Crystal record: Rb5Cl4I (C2/m)

The starting structure is a calculated one from the Alexandria database (agm006102267).

VASP relaxed the cell in r2SCAN, with PBE PAW potentials (Cl, Rb_sv, I), a 450 eV cutoff, Gaussian smearing of 0.02 eV. That geometry also served for the hybrid HSE06 (Quantum ESPRESSO). A copy was also relaxed with PBEsol (GPAW).

Computing times, on virtual CPUs of a shared Intel Xeon server
Method | k-points | One run
r2SCAN (VASP) | 5×5×5 | not given
r2SCAN (GPAW) | 5×5×5 | 11 min on 8 CPUs
PBEsol (GPAW) | 5×5×5 | 6.6 min on 4 CPUs
mTASK (VASP) | 5×5×5 | not given
HSE06 (Quantum ESPRESSO) | 3×3×3 | not given
HSE12 (VASP) | 3×3×3 | not given
One run is the wall time to compute the 10-atom cell from scratch, at fixed geometry with those k-points, plus any analysis of its bands, orbitals and charges, which differs between methods.

Spin-orbit coupling is left out of the properties listed below, though the crystal holds I. The formation energy's elemental references include the I2 molecule.

Property | Method and value
Band gap (eV) | r2SCAN gives 4.48, HSE06 gives 5.00, PBEsol gives 3.91
Formation energy (eV/atom) | r2SCAN gives −2.127, PBEsol gives −1.916
Volume per atom (Å³) | r2SCAN gives 38.78, PBEsol gives 37.30
Bulk modulus (GPa) | PBEsol gives 15
Harmonic-mean electron mass (m_e) | r2SCAN gives 0.416, PBEsol gives 0.394
Shear modulus (GPa) | PBEsol gives 8

In r2SCAN the gap is direct; the valence edge is mainly I p; the conduction edge is mainly Rb s and Cl s. mTASK in the program VASP disagrees on the band gap, giving 8.53 eV.

At 0 K, PBEsol finds no imaginary vibration at the zone centre.

data_Rb5Cl4I
_symmetry_space_group_name_H-M 'C2/m'
_symmetry_Int_Tables_number 12
_cell_length_a 15.847
_cell_length_b 4.785
_cell_length_c 11.742
_cell_angle_alpha 90
_cell_angle_beta 119.39
_cell_angle_gamma 90
loop_
_atom_site_label
_atom_site_fract_x
_atom_site_fract_y
_atom_site_fract_z
Cl1 0.2036 0 0.2914
Cl2 0.4046 0 0.1004
Rb1 0 0 0
Rb2 0.7945 0 0.1833
Rb3 0.3879 0 0.6115
I1 0 0 0.5